In4P2BiSb (Cm)

This crystal was derived from Ga4P2AsSb (Cm; itself made from Ga2PAs by substitution) by replacing Ga by In, then replacing As by Bi.

Structure relaxed by r2SCAN in our DFT code. Relaxed separately: PBEsol (Quantum ESPRESSO), the machine-learned potential PET-MAD-S 1.6 and PBE (our DFT code).

Computing times, on virtual CPUs of a shared Intel Xeon (Granite Rapids) server
Method | k-points | One run
r2SCAN (our DFT code) | 9×9×5 | 2.7 min on 6 CPUs
r2SCAN (VASP) | 9×9×5 | not given
PBEsol (Quantum ESPRESSO) | 9×9×5 | not given
PBE (our DFT code) | 9×9×5 | 3 min on 2 CPUs
r2SCAN+rVV10 (VASP) | 9×9×5 | not given
PET-MAD-S 1.6 | n/a | under 1 s on 1 CPU
One run is the wall time to compute the 8-atom cell from scratch, at fixed geometry with those k-points, plus any analysis of its bands, orbitals and charges, which differs between methods.

The density of states is a broadened average over interpolated bands, and can be 20% or more from the value at the Fermi level itself. The formation energy's elemental references include orthorhombic P.

The crystal is monoclinic (Cm). Its primitive cell in fractional coordinates:
a, b, c = 7.732, 7.732, 7.68 Å; α, β, γ = 99.49°, 99.49°, 33.28°
P 0.4373 0.4373 0.8105
P 0.9392 0.9392 0.3149
In 0.9859 0.9859 0.9954
In 0.262 0.262 0.7492
In 0.4911 0.4911 0.4969
In 0.7639 0.7639 0.2598
Bi 0.1847 0.1847 0.0612
Sb 0.6859 0.6859 0.5622

Method | Formation energy (eV/atom) | Volume per atom (Å³) | Bulk modulus (GPa) | Density of states at E_F (states/eV per atom)
r2SCAN | −0.187 | 31.02 | n/a | 0.05
PBEsol | −0.031 | 30.57 | n/a | 0.09
PET-MAD-S 1.6 | −0.189 | 30.83 | 48 | n/a
PBE | −0.074 | 32.09 | n/a | 0.10

It has no band gap in r2SCAN.

At 0 K, PET-MAD-S 1.6 finds no imaginary vibration in a supercell of 64 atoms.